Computed properties of Zr4Al7B (P-6m2)

Zr4Al7B was derived from ZrB2 (P6/mmm) by replacing 87.5% of the B by Al in an ordered pattern.

How was it computed?
The geometry is from r2SCAN (500 eV cutoff) under symmetry constraints. Values from the hybrid HSE06 and PBEsol follow a separate relaxation.

Computing times, on virtual CPUs of a shared AMD EPYC server
Method | k-points | One run
r2SCAN | 9×6×6 | 71 s on 1 CPU
PBEsol | 9×6×6 | 35 s on 1 CPU
r2SCAN+D3(BJ)-ATM | 9×6×6 | 45 s on 1 CPU
HSE06 | 9×6×6 | 42 s on 8 CPUs
One run is the wall time to compute the 12-atom cell from scratch, at fixed geometry with those k-points, plus any analysis of its bands, orbitals and charges, which differs between methods.

The cell's proportions changed by 38% as it relaxed. A machine-learned potential finds that this structure, once disturbed, distorts and gains at least 67 meV per atom. HSE06 tends to make a metal's bands too wide and its moments too large, so a GGA is often nearer to measurement. The density of states is a broadened average over interpolated bands, and can be 20% or more from the value at the Fermi level itself.

Where are the atoms?
The crystal is hexagonal (P-6m2). Its primitive cell in extended XYZ format, in Å:
12
Lattice="0 0 3.4107 8.3562 0 0 -4.1781 7.2367 0" pbc="T T T"
Al -0.161 2.32 1.705
Al -2.089 6.031 1.705
Al 4.339 2.32 1.705
Al 2.089 6.216 1.705
Al 2.089 1.244 1.705
Al 0.033 4.806 1.705
Al 4.145 4.806 1.705
B 6.267 1.206 1.705
Zr 8.234 0.07 0
Zr 6.267 3.477 0
Zr 4.3 0.07 0
Zr 2.089 3.618 0

What does the calculation predict?
Property | r2SCAN | HSE06 | PBEsol
Formation energy (eV/atom) | −0.411 | −0.413 | −0.369
Volume per atom (Å³) | 17.19 | 17.09 | 16.89
Bulk modulus (GPa) | n/a | n/a | 115
Density of states within 0.4 eV of E_F (states/eV per atom) | 0.33 | 0.29 | 0.35

It has no band gap in r2SCAN, and the states at the Fermi level are mainly Zr d. It has none in HSE06 either.

What is known of its stability?
At 0 K, r2SCAN finds no imaginary vibration at the zone centre, though the machine-learned potential PET-OMAD-S finds it unstable, with imaginary vibration in a supercell of 48 atoms (down to 69i cm⁻¹).